Magnetic moments of GdMn2Co9Ni (Imm2)

The starting structure is that of DyTiCo11 (Imm2), with Dy replaced by Gd, Ti replaced by Ni, and the Co on one of its sites replaced by Mn.

VASP relaxed the atoms and the lattice in PBE+U, with PBE PAW potentials (Mn_pv, Co, Ni_pv, Gd), a 520 eV cutoff, Gaussian smearing of 0.1 eV, U = 6 eV on Gd f and 6×6×6 k-points along the computed cell's own vectors. The spins are collinear and spin–orbit coupling is left out, so no moment has an orbital part. An atom's moment is the part within a sphere round it, so the atoms' moments needn't add up to the cell's. In a test, such moments on V to Ni lay typically 0.2 to 0.4 μB from measured ordered moments. In a test, a search of spin orders like the one below ended with antiparallel spins for three in four known antiferromagnets, and with parallel ones for seven in eight ferromagnets.

Computing times, on virtual CPUs of a shared Intel Xeon server
Method | k-points | Work | Runs | Total CPU time
PBE+U (VASP) | 6×6×6 | 1 cell of 13 atoms, relaxed | 5 | 46 h
A total includes any relaxation, mostly from another method's geometry, and further runs for band edges, spin states, other properties or references, whose cells and meshes can differ.

The PBE+U formation energy is against the pure elements, each relaxed by the same method, and has no fitted corrections. In a test on known compounds, such values lay typically 0.05 eV per atom from measured enthalpies, and over 0.18 in one case of ten. It doesn't show whether the crystal is stable against other compounds.

Property | Method and value
Net spin moment of the 13-atom cell | PBE+U gives 12.93 μB
Formation energy | PBE+U gives −0.019 eV/atom
Volume | PBE+U gives 12.60 Å³ per atom

In PBE+U the state given has antiparallel spins that don't cancel, and no gap or one of under 0.1 eV. Its spins started with sizes of 4 μB on Mn, 2.5 μB on Co, 1.5 μB on Ni and 7 μB on Gd. The crystal was first relaxed from a start with the spin of Gd opposed to those of the 3d metals, and one other pattern of signs was then tried at that geometry. The first state is the one given. The other had parallel spins, with a net moment of 27.06 μB for this cell, and lay 17 meV per atom of Co, Gd, Mn or Ni above it. An order that wasn't tried may lie lower. The relaxation kept the symmetry of the atoms and their starting spins. Any distortions of under 0.02 Å were then averaged out.

The crystal is orthorhombic, Imm2 (No. 44), with a = 4.711 Å, b = 8.323 Å, c = 8.352 Å. These and the sites are of the conventional cell, and the computed one has 13 atoms.

Element | Site | Position | Spin moment in PBE+U (μB)
Mn | 4d | 0, 0.2780, 0.5007 | 2.98
Co | 2b | 1/2, 0, 0.2393 | 1.61
Co | 2b | 0, 1/2, 0.2605 | 1.63
Co | 8e | 0.2501, 0.2495, 0.2510 | 1.46
Co | 2a | 0, 0, 0.3559 | 1.68
Co | 4d | 0, 0.3589, 0.0011 | 1.61
Ni | 2a | 0, 0, 0.6394 | 0.70
Gd | 2a | 0, 0, 0.9973 | −7.03